Tetragonal TiMo2CN2 from first principles

This crystal was derived from TiNb2CN2 (I4mm; itself made from NbN by substitution) by replacing Nb by Mo.

Structure relaxed by r2SCAN in our DFT code. Relaxed separately: the machine-learned potential PET-OMAD-S.

Computing times, on virtual CPUs of a shared AMD EPYC server
Method | k-points | One run
r2SCAN (our DFT code) | 11×11×11 | 42 s on 1 CPU
r2SCAN+SOC (our DFT code) | 11×11×11 | 2.2 min on 2 CPUs
TM (VASP) | 11×11×11 | not given
HSE06 (our DFT code) | 9×9×9 | 50 s on 4 CPUs
HSE03 (our DFT code) | 9×9×9 | 53 s on 4 CPUs
PET-OMAD-S | n/a | under 1 s on 1 CPU
One run is the wall time to compute the 6-atom cell from scratch, at fixed geometry with those k-points, plus any analysis of its bands, orbitals and charges, which differs between methods.

A machine-learned potential finds that this structure, once disturbed, distorts and gains at least 5 meV per atom. The formation energy's elemental references include diamond-cubic C. The plasma energy is the unscreened one, from the bands' slopes on the Fermi surface, which was sampled on a fine grid of its own, and not on the k-mesh. It is not the plasmon's energy, which is shifted by transitions between bands. Among metals that have been measured, Drude fits to optical data mostly come within 10% of such values for simple and noble metals. They are up to about 40% lower for transition metals and their compounds, and lower still for strongly correlated ones. The mean over directions is a root mean square, and can be far from the value in any one direction: here the values in the basal plane and along c differ by a factor of up to 3.3. The product ρλ of resistivity and mean free path follows from the Fermi surface alone, which was sampled on a fine grid of its own, and not on the k-mesh. It assumes one mean free path λ for all electrons, and gives neither ρ nor λ by itself. The smaller it is, the less resistivity a thin film's or wire's surfaces add. As a guide to real films it is rough: among metals that have been measured, fits to resistivity against thickness match it for some, and are larger for most, at times tenfold. The mean over directions is a harmonic one, and can be far from the value in any one direction: here the values in the basal plane and along c differ by a factor of up to 8.5.

Property | Method and value
Formation energy (eV/atom) | r2SCAN gives −0.685, PET-OMAD-S gives −0.719
Volume per atom (Å³) | r2SCAN gives 10.24, PET-OMAD-S gives 10.04
Drude plasma energy (mean over directions), in eV | r2SCAN gives 4.86
Resistivity times mean free path, ρλ (mean over directions), in 10⁻¹⁶ Ω m² | r2SCAN gives 11.54

It has no band gap in r2SCAN, and the states at the Fermi level are mainly Mo d and Ti d. It has none in HSE06 or HSE03 either.

At 0 K, PET-OMAD-S finds it unstable against strain.

The crystal is tetragonal, I4mm (No. 107), with a = 2.991 Å, c = 13.743 Å. Its sites are C 2a (0, 0, 0.3390); N 2a (0, 0, 0.9917), 2a (0, 0, 0.6461); Ti 2a (0, 0, 0.4953); Mo 2a (0, 0, 0.1912), 2a (0, 0, 0.8367).